Relaxed structures: Pb2ZrTiO6

In Pb2ZrTiO6, one O atom in 18 (next to 2 Zr) was replaced by H or N. All runs used one cell of 30 atoms, in which the atoms and the lattice relaxed.

Pb2ZrTiO6 (Cm), relaxed in r2SCANh:
{"group": "Cm", "cell": {"a": 5.946, "b": 5.791, "c": 7.965, "beta": 90.44}, "sites": [["O", "2a", 0.0885, 0.5, 0.9734], ["O", "2a", 0.0903, 0.5, 0.5], ["O", "4b", 0.3241, 0.2638, 0.2287], ["O", "4b", 0.3329, 0.2492, 0.7335], ["Pb", "2a", 0.4868, 0.5, 0.9935], ["Pb", "2a", 0.4878, 0.5, 0.5142], ["Ti", "2a", 0.0191, 0.5, 0.7405], ["Zr", "2a", 0.0427, 0.5, 0.2409]]}

H substituting for O (next to 2 Zr) in Pb2ZrTiO6 (Cm), 1 in 18, spin-polarized, relaxed in r2SCAN:
30
Lattice="-4.3176 -3.9896 0.0453 0.033 0.0556 8.0615 -4.1597 8.1145 -0.0389" pbc="T T T"
O -1.608 2.333 0.129
O -5.908 6.41 0.142
Pb -4.445 0.324 0.233
O -5.934 2.338 0.181
Pb -4.421 4.297 0.244
Pb -4.486 -3.655 0.281
O -3.883 -1.682 2.135
Ti -2.097 -1.683 2.127
O -1.694 0.317 2.112
O -5.956 0.371 2.129
Ti -6.357 2.35 2.117
Ti -2.028 2.347 2.099
O -3.811 2.402 2.106
O -5.96 4.377 2.101
O -3.813 6.349 2.078
Pb -4.405 4.323 3.946
Pb -4.471 -3.629 4.019
Pb -4.427 0.347 4.014
O -5.92 2.367 4.049
O -5.891 6.437 4.032
O -1.592 2.36 4.066
O -1.599 0.377 6.142
Zr -6.218 2.384 6.147
Zr -2.038 2.381 6.13
O -3.967 2.481 6.137
O -6.036 4.412 6.133
O -3.892 6.293 6.11
Zr -5.951 6.435 6.118
H -3.914 -1.625 6.162
O -5.786 0.359 6.159

H substituting for O (next to 2 Zr) in Pb2ZrTiO6 (Cm), 1 in 18, spin-polarized, relaxed in PBEsol:
30
Lattice="-4.2444 -3.9721 0.0449 0.0329 0.0555 8.0385 -4.0891 8.0787 -0.0389" pbc="T T T"
O -1.592 2.331 0.137
O -5.83 6.387 0.137
Pb -4.317 0.327 0.247
O -5.841 2.315 0.179
Pb -4.318 4.289 0.229
Pb -4.371 -3.639 0.275
O -3.85 -1.674 2.128
Ti -2.051 -1.687 2.121
O -1.685 0.327 2.105
O -5.859 0.363 2.122
Ti -1.971 2.338 2.093
Ti -6.247 2.351 2.11
O -3.757 2.395 2.1
O -5.904 4.355 2.095
O -3.789 6.313 2.073
Pb -4.303 4.314 3.95
Pb -4.356 -3.614 4.013
Pb -4.301 0.352 3.986
O -5.825 2.342 4.038
O -1.576 2.358 4.045
O -5.813 6.414 4.024
H -3.897 -1.644 6.147
O -5.601 0.357 6.141
O -1.57 0.377 6.124
Zr -6.09 2.365 6.129
Zr -1.96 2.385 6.112
O -3.893 2.567 6.118
O -6.055 4.392 6.114
O -3.837 6.158 6.093
Zr -5.865 6.404 6.1

N substituting for O (next to 2 Zr) in Pb2ZrTiO6 (Cm), 1 in 18, spin-polarized, relaxed in r2SCAN:
30
Lattice="-4.3651 -4.1582 0.0451 0.0341 0.0574 7.963 -4.0037 8.243 -0.0396" pbc="T T T"
O -1.709 -1.627 0.219
Pb -4.316 -0.113 0.164
Pb -0.039 0.048 0.196
O -5.919 2.476 0.204
O -1.726 2.482 0.202
Pb -4.234 4.132 0.175
O -3.64 6.654 2.048
Ti -2.048 -1.871 2.1
O -3.857 -1.68 2.113
O -6.067 0.344 2.107
O -1.724 0.406 2.09
Ti -6.213 2.153 2.09
Ti -2.072 2.216 2.074
O -3.863 2.42 2.084
O -5.803 4.553 2.073
Pb -0.028 0.086 3.94
O -1.708 2.508 3.942
Pb -4.218 4.158 3.948
O -5.686 6.636 3.941
Pb -4.304 -0.081 4.023
O -5.908 2.507 3.973
Zr -1.87 -1.76 6.079
N -4.014 -1.567 6.091
O -5.918 0.312 6.085
O -1.678 0.373 6.068
Zr -6.094 2.323 6.07
Zr -1.929 2.359 6.054
O -3.93 2.539 6.065
O -5.872 4.483 6.065
O -3.731 6.656 6.05

N substituting for O (next to 2 Zr) in Pb2ZrTiO6 (Cm), 1 in 18, spin-polarized, relaxed in PBEsol:
30
Lattice="-4.3125 -4.1485 0.0458 0.0331 0.0563 7.9332 -3.9566 8.225 -0.0402" pbc="T T T"
Pb -4.321 -4.105 0.236
O -1.711 -1.619 0.215
Pb -4.228 -0.116 0.161
O -5.86 2.473 0.2
O -1.72 2.482 0.196
Pb -4.15 4.118 0.185
O -3.624 6.633 2.038
Ti -2.02 -1.875 2.094
O -3.844 -1.684 2.105
O -6.011 0.34 2.097
O -1.724 0.4 2.083
Ti -6.132 2.144 2.082
Ti -2.03 2.204 2.067
O -3.834 2.422 2.075
O -5.752 4.537 2.063
O -1.705 2.512 3.932
Pb -4.134 4.144 3.931
Pb -4.311 -4.071 3.988
O -1.682 -1.602 3.968
Pb -4.215 -0.085 4.017
O -5.851 2.504 3.96
O -1.659 0.369 6.04
Zr -6.005 2.317 6.048
Zr -1.882 2.348 6.032
O -3.883 2.575 6.039
O -5.839 4.468 6.04
O -3.694 6.646 6.024
Zr -1.854 -1.765 6.058
N -3.973 -1.543 6.066
O -5.832 0.312 6.062

N substituting for O (next to 2 Zr) in Pb2ZrTiO6 (Cm), 1 in 18, spin-polarized, relaxed in HSE06:
30
Lattice="-4.3957 -4.1439 0.0451 0.0342 0.0571 7.9381 -4.019 8.2012 -0.0395" pbc="T T T"
Pb -4.37 -0.119 0.154
Pb -0.064 0.067 0.195
O -5.946 2.451 0.206
O -1.722 2.457 0.202
Pb -4.29 4.114 0.174
O -5.721 6.578 0.176
O -3.631 6.622 2.044
Ti -2.059 -1.848 2.094
O -3.842 -1.668 2.104
O -6.111 0.327 2.101
O -1.712 0.406 2.083
Ti -6.263 2.129 2.084
Ti -2.1 2.211 2.067
O -3.865 2.385 2.077
O -5.812 4.541 2.068
Pb -0.054 0.103 3.929
O -1.704 2.482 3.929
Pb -4.273 4.141 3.939
O -5.7 6.602 3.931
Pb -4.356 -0.088 4.02
O -5.931 2.48 3.959
Zr -1.958 2.356 6.035
O -3.949 2.487 6.046
O -5.875 4.458 6.044
O -3.739 6.618 6.026
Zr -1.876 -1.741 6.061
N -4.031 -1.575 6.073
O -5.967 0.302 6.066
O -1.678 0.372 6.051
Zr -6.139 2.312 6.052

N substituting for O (next to 2 Zr) in Pb2ZrTiO6 (Cm), 1 in 18, spin-polarized, relaxed in r2SCANh:
30
Lattice="-4.3671 -4.1364 0.0446 0.0344 0.0577 7.9438 -4.0104 8.2049 -0.0391" pbc="T T T"
Pb -4.333 -0.104 0.16
Pb -0.052 0.059 0.196
O -5.92 2.461 0.207
O -1.721 2.467 0.203
Pb -4.255 4.12 0.173
O -5.712 6.583 0.18
O -3.637 6.621 2.045
Ti -2.05 -1.854 2.095
O -3.846 -1.668 2.107
O -6.07 0.338 2.104
O -1.713 0.403 2.085
Ti -6.225 2.146 2.085
Ti -2.08 2.213 2.069
O -3.858 2.403 2.08
O -5.804 4.533 2.069
Pb -0.042 0.098 3.926
O -1.702 2.49 3.932
Pb -4.238 4.147 3.938
O -5.687 6.606 3.931
Pb -4.322 -0.071 4.012
O -5.907 2.493 3.962
Zr -1.942 2.353 6.039
O -3.737 6.62 6.035
Zr -1.87 -1.745 6.064
N -4.015 -1.564 6.078
O -5.923 0.31 6.07
O -1.671 0.371 6.056
Zr -6.108 2.318 6.056
O -3.935 2.513 6.051
O -5.864 4.461 6.051
